Crystal record: Mg4MnSTe4 (I-4)

The starting structure is a calculated one, made by putting other elements into a structure from the Materials Project or the Crystallography Open Database and relaxing it with the learned potential PET-OMat.

How was it computed?
Structure relaxed by r2SCAN in the program VASP. Also run on that structure: G0W0@HSE06 (VASP). Relaxed separately: PBEsol (Quantum ESPRESSO).

Computing times, on virtual CPUs of a shared Intel Xeon server
Method | k-points | One run
r2SCAN (VASP) | 6×6×6 | not given
r2SCAN (GPAW) | 6×6×6 | 12 min on 8 CPUs
PBEsol (Quantum ESPRESSO) | 6×6×6 | not given
LAK (VASP) | 6×6×6 | not given
mBEEF (VASP) | 6×6×6 | not given
B3PW91 (VASP) | 3×3×3 | not given
HSE06 (VASP) | 6×6×6 | not given
G0W0@HSE06 (VASP) | 2×2×2 | not given
evGW@r2SCAN (VASP) | 2×2×2 | not given
PBEsol+DMFT (w2dynamics) | 6×6×6 | not given
One run is the wall time to compute the 10-atom cell from scratch, at fixed geometry with those k-points, plus any analysis of its bands, orbitals and charges, which differs between methods. HSE06 (VASP) takes its exact exchange from every second k-point along each axis. DMFT's k-points and times are for primitive cells, which can have fewer atoms, and one run covers its bands and all the iterations of its loop.

The G0W0@HSE06 gap is rough, as its basis and k-mesh aren't fully converged. Spin-orbit coupling is left out of the properties listed below, though the crystal holds Te. The formation energy's elemental references include antiferromagnetic fcc Mn and the S8 molecule. Bulk Mg4MnSTe4 was computed with parallel spins. At its relaxed geometry under PBEsol, one antiparallel start ends within 15 meV per magnetic atom, so the true order is left open.

What does the calculation predict?
Method | Band gap (eV) | Formation energy (eV/atom) | Spin moment per atom (μB) | Volume per atom (Å³)
r2SCAN | 2.32 | −1.066 | 0.50 | 30.77
G0W0@HSE06 | 3.57 | n/a | n/a | n/a
PBEsol | 1.52 | −0.750 | 0.50 | 30.19

In r2SCAN the valence edge is mainly Te p and Mn d; the conduction edge is mainly Mn d. evGW@r2SCAN tends to overestimate gaps. The self-consistent evGW@r2SCAN in the program VASP gives a band gap of 3.76 eV. Dynamical mean-field theory (PBEsol+DMFT in w2dynamics; U = 6 eV and J = 0.76 eV on Mn d; a static U of 3 eV on S p and 2 eV on Te p) describes the paramagnet at 600 K. Such results depend on U and J, and a gap is typically 0.6 eV off. The paramagnet is an insulator, whose gap is set by a wide band with few states. It has a gap of about 2.6 eV and unscreened d moments of up to 4.8 μB.

What is known of its stability?
At 0 K, the machine-learned potential PET-OMat-S finds no imaginary vibration in a supercell of 80 atoms.

Where are the atoms?
The crystal is tetragonal, I-4 (No. 82), with a = 9.902 Å, c = 6.278 Å. Its sites are Mg 8g (0.409, 0.185, 0.026); S 2d (1/2, 0, 1/4); Mn 2a (0, 0, 0); Te 8g (0.296, 0.400, 0.253).